Relaxed structures: LiBGeS4

The Ge and Li atoms of LiBGeS4 were arranged in different patterns on the sites that they share. All patterns used one cell of 21 atoms with 6 of these sites, and the atoms and the lattice relaxed.

LiBGeS4 (I-4), I-4 order with 100% unlike pairs, relaxed in r2SCAN (VASP):
{"group": "I-4", "cell": {"a": 5.55, "c": 8.659}, "sites": [["B", "2c", 0, 0.5, 0.25], ["Ge", "2b", 0, 0, 0.5], ["Li", "2a", 0, 0, 0], ["S", "8g", 0.2, 0.7282, 0.3587]]}

LiBGeS4 (I-4), I-4 order with 100% unlike pairs, relaxed in PBEsol (VASP):
{"group": "I-4", "cell": {"a": 5.531, "c": 8.559}, "sites": [["B", "2c", 0, 0.5, 0.25], ["Ge", "2b", 0, 0, 0.5], ["Li", "2a", 0, 0, 0], ["S", "8g", 0.2028, 0.7288, 0.3563]]}

LiBGeS4 (I-4), I-4 order with 78% unlike pairs, relaxed in r2SCAN (VASP):
{"group": "I-4", "cell": {"a": 5.463, "c": 26.228}, "sites": [["B", "2c", 0, 0.5, 0.25], ["B", "4f", 0, 0.5, 0.5833], ["Ge", "2b", 0, 0, 0.5], ["Ge", "4e", 0, 0, 0.3366], ["Li", "2a", 0, 0, 0], ["Li", "4e", 0, 0, 0.1747], ["S", "8g", 0.1973, 0.7366, 0.2858], ["S", "8g", 0.2118, 0.2789, 0.5459], ["S", "8g", 0.2126, 0.282, 0.8788]]}

LiBGeS4 (I-4), I-4 order with 78% unlike pairs, relaxed in PBEsol (VASP):
{"group": "I-4", "cell": {"a": 5.449, "c": 25.888}, "sites": [["B", "2d", 0, 0.5, 0.75], ["B", "4f", 0, 0.5, 0.0833], ["Ge", "2a", 0, 0, 0], ["Ge", "4e", 0, 0, 0.163], ["Li", "2b", 0, 0, 0.5], ["Li", "4e", 0, 0, 0.3247], ["S", "8g", 0.1989, 0.738, 0.7851], ["S", "8g", 0.2119, 0.2788, 0.3794], ["S", "8g", 0.2139, 0.278, 0.0468]]}

LiBGeS4 (C2), unstable to distortion according to a learned potential, relaxed in PBEsol (VASP):
{"group": "C2", "cell": {"a": 7.782, "b": 25.399, "c": 5.783, "beta": 131.52}, "sites": [["B", "2b", 0, 0.2486, 0.5], ["B", "2b", 0, 0.5953, 0.5], ["B", "2b", 0, 0.9129, 0.5], ["Ge", "2a", 0, 0.1691, 0], ["Ge", "2a", 0, 0.3788, 0], ["Ge", "2a", 0, 0.8248, 0], ["Li", "2a", 0, 0.5169, 0], ["Li", "2a", 0, 0.6871, 0], ["Li", "2a", 0, 0.9557, 0], ["S", "4c", 0.1367, 0.5323, 0.5058], ["S", "4c", 0.1742, 0.8769, 0.4148], ["S", "4c", 0.1901, 0.2122, 0.4524], ["S", "4c", 0.1974, 0.627, 0.8994], ["S", "4c", 0.2083, 0.2818, 0.9017], ["S", "4c", 0.2326, 0.9503, 0.8641]]}
